Relaxed structures from a DFT study of interstitial Pd in ZrO2 (P21/c)

They can include metastable forms and reference structures, such as a clean host or a free molecule. Learned potentials proposed many of the starting structures, and made any amorphous part.

A periodic cell (O96PdZr48), relaxed in r2SCAN:
145
Lattice="-4.2916 10.4506 -5.2504 -4.2916 -10.4506 -5.2504 -6.8758 0 10.5295" pbc="T T T"
Zr -7.666 0.228 -8.989
O -8.764 -1.339 -7.764
O -6.926 -4.355 -7.06
O -6.913 0.901 -7.075
Zr -10.339 -0.218 -6.78
Zr -8.104 -2.826 -6.354
Zr -8.105 2.401 -6.347
O -6.378 -1.728 -6.079
O -6.403 3.517 -6.003
O -4.533 -9.174 -5.364
O -4.559 -3.968 -5.37
O -9.676 1.269 -5.371
O -4.537 1.297 -5.378
O -4.533 6.487 -5.362
O -9.198 -1.266 -5.138
O -7.359 -3.469 -4.428
O -7.358 1.741 -4.428
O -7.342 6.976 -4.446
Zr -5.643 -7.626 -4.151
Zr -5.618 -2.38 -4.165
Zr -5.609 8.059 -4.157
Zr -10.771 -2.397 -4.145
Zr -5.623 2.837 -4.137
Zr -8.541 -4.999 -3.726
Zr -3.525 -5.03 -3.672
Zr -8.53 0.209 -3.726
Zr -3.4 0.248 -3.739
Zr -8.516 5.445 -3.744
Zr -3.384 5.45 -3.731
O -6.808 -6.077 -3.451
O -11.95 -0.873 -3.446
O -6.795 -0.872 -3.449
O -6.792 4.366 -3.435
O -4.952 -9.099 -2.742
O -10.119 -3.879 -2.73
O -5.017 -3.864 -2.715
O -10.106 1.33 -2.741
O -4.966 1.347 -2.737
O -4.958 6.577 -2.74
O -9.587 3.85 -2.555
O -4.533 -6.561 -2.494
O -9.624 -1.35 -2.505
O -4.46 -1.338 -2.529
O -4.47 3.885 -2.512
O -7.812 -4.366 -1.79
O -2.641 -4.375 -1.819
O -12.942 0.841 -1.809
O -7.771 0.84 -1.807
O -2.648 0.879 -1.8
O -7.779 6.093 -1.809
Zr -6.089 -5.439 -1.496
Zr -11.2 -0.223 -1.519
Zr -6.042 -0.23 -1.523
Zr -6.047 5.009 -1.518
Zr -8.974 -2.827 -1.087
Zr -3.801 -2.823 -1.113
Zr -8.943 2.377 -1.107
Zr -3.826 2.399 -1.098
Zr -8.95 7.616 -1.095
O -12.315 3.366 -0.914
O -7.237 -6.989 -0.826
O -7.227 -1.754 -0.815
O -12.37 -1.749 -0.804
O -2.062 -1.744 -0.849
O -7.198 3.455 -0.831
O -2.091 3.481 -0.824
O -7.227 8.705 -0.824
O -10.542 -3.959 -0.092
O -5.381 -3.956 -0.111
O -10.517 1.241 -0.107
O -5.386 1.256 -0.107
O -10.511 6.484 -0.125
O -5.387 6.496 -0.112
O -10.057 -6.491 0.125
O -4.913 -6.491 0.106
O -10.052 -1.279 0.134
O -4.896 -1.278 0.113
O -9.938 3.896 0.074
O -4.902 3.961 0.121
O -8.212 -8.706 0.823
O -13.368 -3.479 0.844
O -8.21 -3.484 0.83
O -13.331 1.683 0.773
O -8.19 1.717 0.822
O -3.074 1.745 0.827
O -8.204 6.963 0.821
Zr -6.469 -7.639 1.091
Zr -11.631 -2.395 1.125
Zr -6.476 -2.401 1.104
Zr -11.6 2.809 1.065
Zr -6.477 2.826 1.107
Zr -9.402 -5 1.541
Zr -9.385 0.212 1.538
Zr -4.247 0.211 1.529
Zr -9.394 5.433 1.537
O -7.649 -6.09 1.772
O -12.814 -0.874 1.833
O -7.658 -0.881 1.825
O -2.503 -0.865 1.795
O -7.661 4.346 1.813
O -13.024 4.071 1.978
O -10.971 -3.875 2.539
O -5.799 -3.893 2.5
O -5.821 1.336 2.522
O -10.952 1.354 2.523
O -10.921 6.661 2.579
O -5.331 -1.353 2.748
O -5.336 3.876 2.745
O -10.483 -6.554 2.758
O -10.486 -1.343 2.766
O -10.51 3.9 2.752
O -3.495 0.862 3.448
O -8.624 -4.343 3.455
O -8.643 0.864 3.47
O -8.635 6.092 3.461
Zr -6.859 -5.492 3.648
Zr -12.069 -5.449 3.748
Zr -12.066 -0.201 3.741
Zr -6.908 -0.219 3.737
Zr -6.908 5.01 3.736
Zr -12.075 4.983 3.771
Zr -9.817 -8.064 4.152
Zr -9.84 -2.811 4.18
Zr -9.824 2.403 4.162
Zr -4.685 2.389 4.153
Zr -9.819 7.632 4.177
O -8.091 3.484 4.439
O -8.086 -1.753 4.461
O -6.258 1.273 5.151
O -10.942 -6.504 5.391
O -5.766 -1.258 5.383
O -10.945 -1.223 5.364
O -10.925 3.962 5.384
O -10.916 9.188 5.39
Pd -7.948 -4.918 5.993
O -9.094 1.778 6.092
O -9.294 -3.21 6.232
Zr -7.361 -2.283 6.418
Zr -7.342 2.844 6.366
Zr -5.097 0.23 6.787
O -8.49 -0.746 7.066
O -8.523 4.366 7.073
O -6.675 1.374 7.784
O -6.199 -1.295 8.021
Zr -7.775 -0.182 9.017

A periodic cell (O96PdZr48, charge +1, atomic moments summing to 1 μB), relaxed in r2SCAN:
145
Lattice="-4.2916 10.4506 -5.2504 -4.2916 -10.4506 -5.2504 -6.8758 0 10.5295" pbc="T T T"
Zr -7.899 0.199 -8.823
O -8.836 -1.341 -7.711
O -6.923 -4.342 -7.062
O -6.984 0.846 -7.014
Zr -10.414 -0.219 -6.712
Zr -8.107 -2.834 -6.33
Zr -8.116 2.424 -6.331
O -6.367 3.485 -6.075
O -6.384 -1.737 -6.049
O -4.528 -3.947 -5.372
O -9.678 1.27 -5.35
O -4.534 1.27 -5.372
O -4.535 6.487 -5.36
O -4.57 -9.179 -5.324
O -9.21 -1.27 -5.134
O -7.359 -3.478 -4.418
O -7.342 1.773 -4.424
O -7.381 6.961 -4.427
Zr -10.769 -2.426 -4.153
Zr -5.649 -7.596 -4.149
Zr -5.611 -2.4 -4.148
Zr -5.604 2.846 -4.145
Zr -5.669 8.039 -4.136
Zr -8.473 0.219 -3.772
Zr -8.546 -5.007 -3.715
Zr -3.38 -4.997 -3.727
Zr -3.386 0.217 -3.722
Zr -8.548 5.437 -3.709
Zr -3.383 5.452 -3.733
O -11.905 -0.851 -3.467
O -6.765 -0.854 -3.455
O -6.81 -6.079 -3.439
O -6.803 4.361 -3.44
O -10.051 1.34 -2.773
O -5.059 -9.066 -2.68
O -10.122 -3.89 -2.717
O -4.964 -3.883 -2.737
O -4.955 1.351 -2.737
O -4.957 6.576 -2.731
O -9.535 -1.385 -2.554
O -4.473 -6.561 -2.515
O -4.468 -1.348 -2.51
O -9.639 3.874 -2.501
O -4.471 3.891 -2.511
O -12.828 0.972 -1.867
O -7.786 -4.372 -1.793
O -2.637 -4.356 -1.805
O -7.782 0.852 -1.803
O -2.635 0.874 -1.798
O -7.794 6.09 -1.793
Zr -10.989 -0.202 -1.663
Zr -6.05 -5.444 -1.517
Zr -6.044 -0.22 -1.514
Zr -6.048 5.013 -1.523
Zr -8.946 -2.856 -1.084
Zr -3.831 -2.837 -1.101
Zr -8.927 2.411 -1.097
Zr -3.824 2.398 -1.097
Zr -8.992 7.605 -1.087
O -12.305 -1.829 -0.903
O -7.238 -6.972 -0.813
O -7.22 -1.758 -0.816
O -2.108 -1.75 -0.818
O -7.216 3.49 -0.805
O -2.091 3.493 -0.819
O -7.254 8.679 -0.809
O -10.538 -3.971 -0.087
O -5.404 -3.965 -0.103
O -10.472 1.289 -0.14
O -5.395 1.269 -0.107
O -10.559 6.493 -0.091
O -5.394 6.493 -0.103
Pd -12.87 0.012 0.034
O -10.069 -6.503 0.141
O -4.91 -6.494 0.121
O -10.024 -1.273 0.09
O -4.91 -1.269 0.125
O -10.061 3.964 0.128
O -4.901 3.964 0.122
O -8.211 -8.716 0.817
O -13.355 -3.478 0.822
O -8.213 -3.493 0.837
O -8.197 1.749 0.836
O -3.084 1.758 0.834
O -8.226 6.965 0.841
O -13.466 1.843 0.959
Zr -6.488 -7.618 1.098
Zr -11.599 -2.442 1.111
Zr -6.48 -2.398 1.116
Zr -6.474 2.837 1.12
Zr -11.626 2.853 1.135
Zr -9.391 -5.019 1.545
Zr -9.389 0.223 1.519
Zr -4.261 0.221 1.532
Zr -9.401 5.441 1.541
O -7.672 -6.109 1.83
O -7.669 -0.873 1.816
O -2.523 -0.851 1.82
O -12.801 4.386 1.825
O -7.667 4.357 1.824
O -12.935 -0.973 1.918
O -10.97 -3.884 2.529
O -5.834 -3.891 2.53
O -11.002 1.327 2.507
O -5.836 1.348 2.529
O -10.976 6.581 2.541
O -10.519 -1.343 2.731
O -10.501 -6.566 2.769
O -5.35 -1.35 2.755
O -10.495 3.872 2.757
O -5.341 3.883 2.756
O -10.471 9.125 2.791
O -8.656 -4.362 3.471
O -8.664 0.862 3.454
O -3.54 0.855 3.473
O -8.668 6.07 3.471
Zr -6.919 -0.216 3.741
Zr -6.924 4.998 3.745
Zr -6.921 -5.452 3.751
Zr -12.08 -5.431 3.753
Zr -12.074 -0.22 3.763
Zr -12.07 5.011 3.757
Zr -9.873 -8.007 4.187
Zr -9.827 -2.822 4.168
Zr -9.831 2.387 4.168
Zr -4.694 2.4 4.167
Zr -9.846 7.601 4.164
O -8.115 -6.973 4.476
O -8.098 -1.738 4.453
O -8.095 3.466 4.453
O -6.261 1.262 5.169
O -10.934 -6.478 5.384
O -10.92 -1.261 5.379
O -5.771 -1.269 5.391
O -10.913 3.959 5.389
O -11 9.16 5.437
O -9.087 -3.464 6.095
O -9.083 1.738 6.095
Zr -7.349 -2.386 6.381
Zr -7.353 2.823 6.38
Zr -5.106 0.22 6.787
O -8.517 -0.862 7.094
O -8.524 4.362 7.077
O -6.661 1.344 7.817
Zr -7.792 -0.223 9.029

A periodic cell (O96PdZr48, charge +3, atomic moments summing to 0.9 μB), relaxed in r2SCAN:
145
Lattice="-4.2916 10.4506 -5.2504 -4.2916 -10.4506 -5.2504 -6.8758 0 10.5295" pbc="T T T"
Zr -7.68 0.22 -8.972
O -8.747 -1.346 -7.762
O -6.927 -4.35 -7.053
O -6.924 0.88 -7.047
Zr -10.333 -0.222 -6.769
Zr -8.108 -2.822 -6.353
Zr -8.131 2.4 -6.347
O -6.328 -1.753 -6.061
O -6.392 3.497 -6.071
O -4.539 -9.175 -5.364
O -4.531 -3.939 -5.362
O -9.709 1.265 -5.355
O -4.533 6.497 -5.369
O -4.561 1.295 -5.313
O -9.187 -1.265 -5.132
O -7.372 -3.46 -4.404
O -7.396 1.768 -4.412
O -7.363 6.987 -4.428
Zr -5.678 2.865 -4.155
Zr -5.606 8.047 -4.16
Zr -5.6 -7.598 -4.139
Zr -10.761 -2.402 -4.141
Zr -5.671 -2.409 -4.135
Zr -8.548 -5.015 -3.709
Zr -3.381 -4.998 -3.731
Zr -8.56 0.22 -3.719
Zr -8.549 5.437 -3.722
Zr -3.395 5.454 -3.72
Zr -3.669 0.236 -3.529
O -6.798 -6.076 -3.448
O -11.967 -0.88 -3.44
O -6.791 -0.822 -3.445
O -6.81 4.386 -3.445
O -4.957 -9.096 -2.73
O -10.128 -3.897 -2.724
O -4.96 -3.867 -2.733
O -10.149 1.345 -2.727
O -5.087 1.408 -2.66
O -4.963 6.577 -2.735
O -4.471 -6.554 -2.513
O -9.643 -1.355 -2.505
O -4.537 -1.33 -2.483
O -9.641 3.871 -2.504
O -4.478 3.895 -2.52
O -7.802 -4.375 -1.79
O -2.636 -4.343 -1.818
O -12.965 0.849 -1.793
O -7.859 0.84 -1.757
O -2.701 0.864 -1.775
O -7.791 6.059 -1.793
Zr -6.051 -5.434 -1.532
Zr -11.211 -0.221 -1.513
Zr -6.144 -0.215 -1.453
Zr -6.05 5.01 -1.516
Zr -8.999 -2.853 -1.097
Zr -3.811 -2.827 -1.088
Zr -8.996 2.403 -1.078
Zr -3.838 2.45 -1.06
Zr -8.92 7.583 -1.084
O -2.077 -1.737 -0.866
O -7.229 -6.996 -0.839
O -7.254 -1.785 -0.824
O -12.392 -1.747 -0.8
O -7.24 3.465 -0.808
O -2.081 3.487 -0.816
O -7.203 8.678 -0.829
O -10.557 -3.973 -0.089
O -5.39 -3.962 -0.11
O -10.556 1.255 -0.081
O -5.392 1.269 -0.087
O -10.547 6.489 -0.088
O -5.378 6.493 -0.106
O -10.068 -6.514 0.125
O -4.936 -6.495 0.119
O -10.062 -1.275 0.132
O -4.916 -1.267 0.095
O -10.068 3.953 0.132
O -4.918 3.961 0.121
O -8.29 -8.697 0.819
O -13.381 -3.473 0.848
O -8.224 -3.49 0.827
O -13.376 1.746 0.843
O -3.056 1.787 0.837
O -8.206 6.951 0.832
O -8.229 1.732 0.876
Zr -6.496 -7.63 1.116
Zr -6.467 -2.454 1.067
Zr -11.651 -2.394 1.122
Zr -11.65 2.83 1.115
Zr -6.497 2.828 1.099
Zr -9.395 -5.002 1.537
Zr -9.413 0.185 1.518
Zr -4.161 0.216 1.461
Zr -9.38 5.426 1.544
O -7.677 -6.103 1.816
O -7.611 -0.872 1.792
O -12.801 -0.85 1.837
O -2.45 -0.838 1.766
O -7.673 4.34 1.833
O -12.818 4.369 1.822
O -10.986 -3.883 2.539
O -5.831 -3.9 2.531
O -5.77 1.329 2.496
O -10.966 6.557 2.535
O -10.927 1.353 2.565
O -5.218 -1.415 2.665
O -5.349 3.867 2.746
O -10.489 -6.561 2.758
O -10.469 -1.338 2.771
O -10.509 3.894 2.758
O -8.635 -4.321 3.454
Zr -6.636 -0.246 3.527
O -3.522 0.819 3.459
O -8.566 0.883 3.49
O -8.657 6.083 3.47
Zr -6.915 -5.453 3.734
Zr -12.096 5.024 3.749
Zr -6.927 4.999 3.745
Zr -12.082 -5.445 3.759
Zr -12.079 -0.192 3.752
Zr -9.879 -2.872 4.147
Zr -4.635 2.414 4.144
Zr -9.826 -8.056 4.173
Zr -9.901 2.498 4.169
Zr -9.826 7.62 4.178
O -8.097 -6.976 4.445
O -8.071 -1.702 4.41
O -8.127 3.471 4.48
O -6.359 1.201 5.159
O -5.738 -1.299 5.323
Pd -8.565 0.019 5.277
O -10.918 -6.478 5.384
O -10.862 -1.216 5.397
O -10.93 3.962 5.38
O -10.921 9.196 5.374
O -9.057 -3.463 6.068
O -9.114 1.721 6.145
Zr -7.279 -2.495 6.373
Zr -7.306 2.881 6.405
Zr -5.107 0.186 6.798
O -8.606 -0.868 7.052
O -8.548 4.331 7.09
O -6.715 1.343 7.781
O -6.255 -1.352 7.978
Zr -7.774 -0.182 9.029

A periodic cell (O48PdZr24, charge +1, atomic moments summing to 1 μB), relaxed in r2SCAN:
73
Lattice="6.0144 -5.2253 -5.2696 6.0144 5.2253 -5.2696 3.4302 0 10.5104" pbc="T T T"
O 8.539 0.871 -7.07
Zr 10.269 -0.208 -6.788
Zr 7.355 -2.809 -6.359
Zr 7.354 2.407 -6.393
O 9.095 -1.737 -6.079
O 10.917 1.27 -5.393
O 6.232 3.962 -5.184
O 11.427 -1.275 -5.14
O 6.256 -1.247 -5.145
O 8.069 1.763 -4.467
O 8.086 -3.458 -4.435
Zr 9.808 -2.372 -4.152
Zr 9.813 2.827 -4.191
Zr 12.05 0.228 -3.76
Zr 6.892 0.241 -3.75
O 8.617 -0.845 -3.467
O 5.333 -3.873 -2.751
O 10.495 1.354 -2.781
O 5.317 1.365 -2.739
O 5.822 -1.331 -2.517
O 10.898 -1.306 -2.495
O 5.835 3.888 -2.523
O 12.845 0.861 -1.859
O 7.654 -4.353 -1.821
O 2.51 0.876 -1.792
O 7.648 0.907 -1.847
Zr 9.347 -0.185 -1.551
Zr 14.601 -0.165 -1.558
Zr 4.249 -0.203 -1.528
Zr 6.48 -2.822 -1.12
Zr 6.472 2.41 -1.112
O 8.254 3.481 -0.873
O 3.073 -1.746 -0.85
O 8.208 -1.736 -0.817
O 10.12 1.291 -0.186
O 4.926 1.284 -0.09
O 5.382 -1.256 0.099
O 10.475 -1.244 0.145
O 7.347 1.662 0.748
O 7.189 -3.45 0.831
O 12.38 1.771 0.796
Zr 9.174 2.845 0.905
Zr 8.904 -2.375 1.145
Zr 0.894 0.229 1.523
Zr 6.004 0.183 1.525
Zr 11.241 0.224 1.523
O 7.835 4.379 1.74
O 12.949 -0.859 1.82
O 2.635 -0.847 1.778
O 7.756 -0.838 1.834
O 9.622 -3.865 2.533
O 9.688 1.349 2.461
O 4.442 1.365 2.539
O 4.955 -1.351 2.69
O 10.106 -1.337 2.747
Pd 7.422 2.49 2.737
O 10.155 3.902 2.678
O 6.664 0.723 3.6
Zr 3.385 -0.194 3.687
Zr 8.547 -0.233 3.749
Zr 5.686 -2.828 4.087
Zr 5.406 2.45 4.29
O 7.423 -1.801 4.403
O 7.241 3.606 4.53
O 9.209 -3.948 5.141
O 9.161 1.294 5.114
O 3.947 1.264 5.198
O 4.627 -1.213 5.286
O 6.316 1.815 6.116
Zr 8.108 -2.388 6.362
Zr 8.104 2.85 6.369
Zr 5.209 0.242 6.798
O 6.95 -0.828 7.036

A periodic cell (O48PdZr24, charge +3, atomic moments summing to 0.9 μB), relaxed in r2SCAN:
73
Lattice="6.0144 -5.2253 -5.2696 6.0144 5.2253 -5.2696 3.4302 0 10.5104" pbc="T T T"
O 8.561 0.899 -7.14
Zr 10.282 -0.211 -6.853
Zr 7.385 -2.832 -6.441
Zr 7.392 2.423 -6.406
O 9.081 -1.727 -6.152
O 10.993 1.273 -5.404
O 6.207 -1.264 -5.243
O 11.401 -1.284 -5.229
O 6.282 3.975 -5.201
O 8.078 -3.476 -4.515
O 8.118 1.738 -4.493
Zr 9.809 -2.413 -4.24
Zr 9.815 2.841 -4.206
Zr 11.982 0.125 -3.815
Zr 6.92 0.221 -3.795
O 8.64 -0.888 -3.508
O 5.334 -3.863 -2.801
O 5.35 1.346 -2.809
O 10.468 1.336 -2.761
O 5.852 -1.354 -2.578
O 10.993 -1.341 -2.624
O 5.837 3.888 -2.569
O 7.653 0.848 -1.862
O 2.553 0.861 -1.87
O 7.64 -4.339 -1.837
O 12.81 0.929 -1.838
Zr 4.275 -0.212 -1.586
Zr 9.376 -0.226 -1.623
Zr 6.475 -2.792 -1.18
Zr 6.488 2.391 -1.177
Zr 11.33 2.422 -1.016
O 8.269 -1.783 -0.866
O 3.107 -1.738 -0.861
O 8.232 3.456 -0.867
O 4.902 1.259 -0.176
O 9.949 1.228 -0.097
O 10.681 -1.222 -0.038
O 5.433 -1.28 0.081
O 12.364 1.785 0.723
O 7.356 -3.498 0.828
O 7.195 1.748 0.792
Zr 9.298 -2.417 0.878
Zr 8.892 2.843 1.103
Zr 5.994 0.245 1.449
Zr 0.897 0.221 1.476
Zr 11.253 0.234 1.486
O 7.82 -0.916 1.695
O 12.973 -0.844 1.729
O 2.62 -0.85 1.76
O 7.754 4.403 1.772
O 9.722 -3.887 2.408
O 4.492 1.352 2.448
O 9.639 1.352 2.488
Pd 7.306 -2.605 2.565
O 10.16 -1.327 2.626
O 4.895 -1.331 2.724
O 10.123 3.883 2.686
O 6.863 0.832 3.358
Zr 3.334 -0.199 3.673
Zr 8.65 -0.113 3.679
Zr 8.622 4.991 3.683
Zr 5.724 2.39 4.029
O 7.26 -1.715 4.304
O 7.418 3.489 4.341
O 9.184 -3.935 5.05
O 4.134 1.27 5.035
O 9.23 1.293 5.091
O 4.468 -1.264 5.368
O 6.389 1.772 5.995
Zr 8.14 -2.425 6.311
Zr 8.129 2.844 6.311
Zr 5.269 0.206 6.729
O 6.973 -0.884 6.973

A periodic cell (O48PdZr24, charge +1, atomic moments summing to 1 μB), relaxed in r2SCAN:
73
Lattice="6.0144 -5.2253 -5.2696 6.0144 5.2253 -5.2696 3.4302 0 10.5104" pbc="T T T"
O 8.656 0.975 -7.172
Zr 10.493 -0.195 -6.971
Zr 7.343 -2.835 -6.394
Zr 7.308 2.432 -6.367
O 9.183 -1.822 -6.206
O 11.009 1.286 -5.437
Pd 8.611 0.012 -5.267
O 11.461 -1.268 -5.211
O 6.269 3.968 -5.199
O 6.191 -1.289 -5.114
O 8.137 -3.461 -4.487
O 8.009 1.834 -4.335
Zr 9.893 -2.433 -4.184
Zr 9.857 2.835 -4.155
Zr 12.093 0.221 -3.779
Zr 6.708 0.189 -3.584
O 8.546 -0.976 -3.378
O 5.419 -3.882 -2.811
O 10.473 1.324 -2.784
O 5.253 1.373 -2.687
O 10.972 -1.342 -2.57
O 5.933 3.848 -2.597
O 5.766 -1.348 -2.471
O 7.679 -4.373 -1.83
O 2.47 0.828 -1.791
O 7.624 0.822 -1.775
O 12.806 0.856 -1.848
Zr 14.55 -0.204 -1.571
Zr 4.195 -0.227 -1.476
Zr 9.417 -0.222 -1.536
Zr 6.541 -2.818 -1.103
Zr 6.508 2.391 -1.084
O 8.255 3.452 -0.854
O 3.049 -1.765 -0.793
O 8.252 -1.74 -0.808
O 4.916 1.257 -0.084
O 10.051 1.26 -0.126
O 5.398 -1.268 0.125
O 10.579 -1.262 0.086
O 7.265 -3.462 0.822
O 12.381 1.733 0.766
O 7.238 1.761 0.837
Zr 8.999 -2.387 1.096
Zr 8.986 2.826 1.089
Zr 0.978 0.225 1.463
Zr 6.08 0.203 1.53
Zr 11.213 0.219 1.497
O 13.004 -0.83 1.737
O 7.825 -0.857 1.805
O 2.705 -0.825 1.778
O 7.813 4.375 1.765
O 9.64 -3.87 2.492
O 4.497 1.345 2.513
O 9.66 1.341 2.529
O 4.977 -1.357 2.736
O 10.157 -1.325 2.745
O 10.12 3.878 2.717
O 6.804 0.85 3.461
Zr 3.403 -0.217 3.737
Zr 8.537 -0.223 3.738
Zr 5.617 -2.841 4.133
Zr 5.63 2.397 4.139
O 7.349 -1.764 4.408
O 7.378 3.464 4.391
O 9.219 -3.959 5.103
O 4.056 1.27 5.134
O 9.171 1.265 5.168
O 4.546 -1.271 5.365
O 6.364 1.768 6.079
Zr 8.075 -2.41 6.333
Zr 8.111 2.83 6.31
Zr 5.2 0.216 6.762
O 6.935 -0.858 7.061

A periodic cell (O48PdZr24, charge +4), relaxed in HSE06:
73
Lattice="6.0144 -5.2253 -5.2696 6.0144 5.2253 -5.2696 3.4302 0 10.5104" pbc="T T T"
O 8.487 0.85 -7.111
Zr 10.218 -0.216 -6.89
Zr 7.33 2.385 -6.404
O 9.099 -1.775 -6.134
O 11.519 -1.216 -5.281
O 10.798 1.214 -5.303
O 6.246 -1.251 -5.223
O 6.214 3.935 -5.188
O 8.051 1.725 -4.457
O 8.096 -3.449 -4.414
Zr 10.092 -2.34 -4.431
Zr 9.719 2.856 -4.131
Zr 6.882 0.231 -3.805
Zr 12.098 0.216 -3.694
O 8.71 -0.93 -3.51
O 5.262 -3.944 -2.724
Pd 8.151 -2.613 -2.657
O 6.321 -1.659 -2.663
O 5.377 1.249 -2.748
O 10.499 1.395 -2.72
O 11.04 -1.282 -2.591
O 5.803 3.83 -2.595
O 7.733 0.844 -1.882
O 7.592 -4.296 -1.805
O 12.839 0.892 -1.829
O 2.475 0.863 -1.746
Zr 14.545 -0.23 -1.572
Zr 4.114 -0.155 -1.502
Zr 9.496 -0.104 -1.54
Zr 6.584 2.367 -1.184
Zr 6.21 -2.887 -0.884
O 8.206 -1.777 -0.901
O 8.251 3.5 -0.857
O 3.042 -1.758 -0.8
O 4.963 1.275 -0.114
O 10.088 1.29 -0.127
O 5.324 -1.276 0.07
O 10.503 -1.265 0.067
O 7.203 -3.453 0.819
O 7.246 1.756 0.754
O 12.39 1.76 0.772
Zr 9.014 -2.46 1.086
Zr 8.972 2.838 1.09
Zr 0.792 0.103 1.495
Zr 6.173 0.154 1.457
Zr 11.201 0.229 1.499
O 7.81 -0.865 1.702
O 12.908 -0.893 1.755
O 2.556 -0.844 1.836
O 7.815 4.374 1.797
O 9.673 -3.884 2.496
O 9.599 1.346 2.485
O 3.969 1.657 2.617
O 4.911 -1.25 2.704
O 10.059 -1.343 2.7
O 10.133 3.879 2.711
O 6.622 0.875 3.33
Zr 8.508 -0.184 3.687
Zr 3.405 -0.231 3.759
Zr 5.645 -2.786 4.144
Zr 10.718 -2.764 4.11
Zr 5.604 2.458 4.178
O 7.357 -1.708 4.409
O 7.341 3.464 4.424
O 9.229 -3.962 5.129
O 9.165 1.26 5.101
O 4.042 1.25 5.178
O 4.552 -1.262 5.365
O 6.36 1.707 6.056
Zr 8.112 -2.459 6.288
Zr 8.072 2.785 6.321
Zr 5.21 0.183 6.779
O 7.097 -0.876 7.136

A periodic cell (O48PdZr24, charge +3, net moment 1 μB), relaxed in HSE06:
73
Lattice="6.0144 -5.2253 -5.2696 6.0144 5.2253 -5.2696 3.4302 0 10.5104" pbc="T T T"
O 8.535 0.857 -7.119
Zr 10.281 -0.208 -6.807
Zr 7.418 2.424 -6.387
Zr 7.4 -2.819 -6.339
O 9.128 -1.754 -6.108
O 10.936 1.284 -5.42
O 6.31 -1.286 -5.225
O 11.429 -1.253 -5.18
O 6.25 3.938 -5.16
O 8.128 -3.475 -4.459
O 8.053 1.772 -4.505
Zr 4.785 -2.477 -4.181
Zr 9.853 -2.375 -4.195
Zr 9.84 2.833 -4.212
Zr 4.744 2.873 -4.144
Zr 6.936 0.204 -3.752
Zr 12.086 0.242 -3.793
O 8.662 -0.843 -3.493
O 5.385 -3.884 -2.763
O 5.34 1.354 -2.765
O 10.498 1.375 -2.803
O 5.791 -1.336 -2.574
O 10.973 -1.307 -2.57
O 5.855 3.885 -2.528
O 7.662 0.886 -1.853
O 12.804 0.905 -1.851
O 7.697 -4.35 -1.844
O 2.489 0.847 -1.816
Zr 9.389 -0.173 -1.587
Zr 4.286 -0.166 -1.546
Zr 14.477 -0.215 -1.516
Zr 6.502 -2.824 -1.138
Zr 6.511 2.419 -1.12
O 3.093 -1.739 -0.901
O 8.229 -1.725 -0.877
O 8.278 3.485 -0.835
O 10.11 1.312 -0.174
O 4.946 1.274 -0.135
O 10.562 -1.231 0.024
O 5.389 -1.246 0.076
O 12.463 1.781 0.732
O 7.235 -3.449 0.768
O 7.249 1.759 0.826
Zr 8.964 -2.384 0.999
Zr 8.941 2.841 1.048
Zr 11.326 0.249 1.42
Zr 0.954 0.203 1.526
Zr 6.054 0.2 1.482
O 2.68 -0.862 1.788
O 13.001 -0.858 1.759
O 7.849 -0.83 1.752
O 7.811 4.393 1.792
O 9.722 1.358 2.433
O 4.555 1.367 2.511
O 9.547 -3.827 2.556
O 10.246 -1.381 2.609
O 5.001 -1.319 2.712
O 10.065 3.899 2.743
Zr 8.838 -0.22 3.466
O 6.901 0.894 3.461
Zr 3.403 -0.183 3.697
Zr 5.597 -2.829 4.091
Zr 5.565 2.513 4.114
O 7.415 -1.663 4.375
O 7.323 3.489 4.452
O 9.098 1.196 5.115
O 9.225 -3.963 5.15
Pd 6.925 0.042 5.229
O 4.046 1.31 5.157
O 4.615 -1.19 5.35
O 6.36 1.72 6.084
O 6.89 -0.842 6.979
Zr 4.941 0.236 6.957

A periodic cell (O48PdZr24, charge +2), relaxed in HSE06:
73
Lattice="6.0144 -5.2253 -5.2696 6.0144 5.2253 -5.2696 3.4302 0 10.5104" pbc="T T T"
O 8.507 0.884 -7.076
Zr 10.191 -0.225 -6.747
Zr 7.288 -2.756 -6.377
Zr 7.309 2.371 -6.387
O 9.048 -1.755 -6.053
O 10.937 1.269 -5.361
O 6.262 -1.269 -5.19
O 11.405 -1.265 -5.145
O 6.176 3.943 -5.109
O 8.152 1.758 -4.494
O 8.078 -3.507 -4.419
Zr 9.891 -2.371 -4.161
Zr 9.916 2.755 -4.174
Zr 7.01 0.223 -3.805
Zr 12.109 0.203 -3.737
Zr 6.653 -5.036 -3.58
O 8.699 -0.877 -3.477
O 5.427 1.339 -2.811
O 10.527 1.329 -2.759
O 5.252 -3.846 -2.689
O 5.935 -1.383 -2.595
O 10.991 -1.359 -2.524
O 5.759 3.882 -2.472
O 7.687 0.852 -1.851
O 7.63 -4.392 -1.821
O 2.629 0.898 -1.773
O 12.84 0.874 -1.833
Zr 4.531 -0.198 -1.702
Zr 9.417 -0.227 -1.535
Zr 14.537 -0.226 -1.537
Zr 6.526 -2.841 -1.08
Zr 6.557 2.406 -1.111
O 3.104 -1.706 -0.853
O 8.262 3.494 -0.854
O 8.249 -1.764 -0.831
O 5.01 1.278 -0.172
O 10.08 1.27 -0.144
Pd 2.59 0.008 -0.001
O 5.43 -1.275 0.059
O 10.55 -1.271 0.104
O 7.259 -3.489 0.811
O 7.277 1.755 0.79
O 12.387 1.755 0.784
Zr 8.988 -2.397 1.086
Zr 8.992 2.833 1.081
Zr 6.094 0.224 1.496
Zr 11.214 0.227 1.493
O 2.547 -0.892 1.763
O 7.793 -0.872 1.788
O 12.939 -0.861 1.815
O 7.82 4.352 1.815
O 9.7 -3.881 2.528
O 4.474 1.329 2.472
O 9.641 1.357 2.483
O 4.918 -1.347 2.699
O 10.104 -1.331 2.719
O 10.142 3.894 2.759
O 6.798 0.874 3.41
Zr 3.403 -0.191 3.722
Zr 8.523 -0.204 3.696
Zr 5.629 -2.832 4.143
Zr 5.622 2.389 4.147
O 7.355 -1.734 4.419
O 7.336 3.472 4.44
O 4.05 1.255 5.13
O 9.227 1.263 5.103
O 9.188 -3.954 5.167
O 4.551 -1.255 5.369
O 6.359 1.72 6.077
Zr 8.092 -2.387 6.306
Zr 8.057 2.816 6.34
Zr 5.196 0.188 6.777
O 6.98 -0.847 7.058
